Relaxed structures: ZnSiN2

A uniaxial stress strained ZnSiN2 along [1-100]. Positive strain is tensile. Indices refer to the conventional cell of the ordered crystal (P3m1). The atoms and the rest of the lattice relaxed, so that the only stress is the imposed one.

ZnSiN2 (P3m1), -1.6% uniaxial strain along [1-100], relaxed in PBEsol (VASP):
{"group": "Cm", "cell": {"a": 5.187, "b": 3.062, "c": 5.222, "beta": 90.07}, "sites": [["N", "2a", 0.0037, 0, 0.1598], ["N", "2a", 0.1649, 0.5, 0.6027], ["Si", "2a", 0.4993, 0.5, 0.4763], ["Zn", "2a", 0.1655, 0.5, 0.0011]]}

ZnSiN2 (P3m1), -0.8% uniaxial strain along [1-100], relaxed in PBEsol (VASP):
{"group": "Cm", "cell": {"a": 5.23, "b": 3.052, "c": 5.216, "beta": 90.03}, "sites": [["N", "2a", 0.0017, 0, 0.1594], ["N", "2a", 0.1659, 0.5, 0.6026], ["Si", "2a", 0.4996, 0.5, 0.4764], ["Zn", "2a", 0.1661, 0.5, 0.0016]]}

ZnSiN2 (P3m1), +0.8% uniaxial strain along [1-100], relaxed in PBEsol (VASP):
{"group": "Cm", "cell": {"a": 5.314, "b": 3.035, "c": 5.204, "beta": 90.01}, "sites": [["N", "2a", 0.0016, 0, 0.1585], ["N", "2a", 0.3327, 0, 0.6022], ["Si", "2a", 0.4997, 0.5, 0.4766], ["Zn", "2a", 0.3327, 0, 0.0027]]}

ZnSiN2 (P3m1), +1.6% uniaxial strain along [1-100], relaxed in PBEsol (VASP):
{"group": "Cm", "cell": {"a": 5.356, "b": 3.028, "c": 5.197, "beta": 90.01}, "sites": [["N", "2a", 0.0031, 0, 0.1581], ["N", "2a", 0.3321, 0, 0.602], ["Si", "2a", 0.4993, 0.5, 0.4767], ["Zn", "2a", 0.3322, 0, 0.0032]]}

ZnSiN2 (P3m1), +1.6% uniaxial strain along [1-100], other dimensions held, relaxed in PBEsol (VASP):
{"group": "Cm", "cell": {"a": 5.356, "b": 3.044, "c": 5.21, "beta": 90.0}, "sites": [["N", "2a", 0.0023, 0, 0.1581], ["N", "2a", 0.3324, 0, 0.6016], ["Si", "2a", 0.4995, 0.5, 0.4764], ["Zn", "2a", 0.3325, 0, 0.0038]]}
